Relaxed structures: YFe4Al8

In YFe4Al8, every Fe atom was replaced by Co or Ru. Each began in the structure of YFe4Al8, and the atoms and the lattice relaxed within its symmetry.

YRu4Al8 (I4/mmm), held on the lattice of YFe4Al8, relaxed in PBEsol (GPAW):
{"group": "I4/mmm", "cell": {"a": 8.632, "c": 4.982}, "sites": [["Al", "8i", 0, 0.346, 0], ["Al", "8j", 0, 0.2164, 0.5], ["Ru", "8f", 0.25, 0.25, 0.25], ["Y", "2a", 0, 0, 0]]}
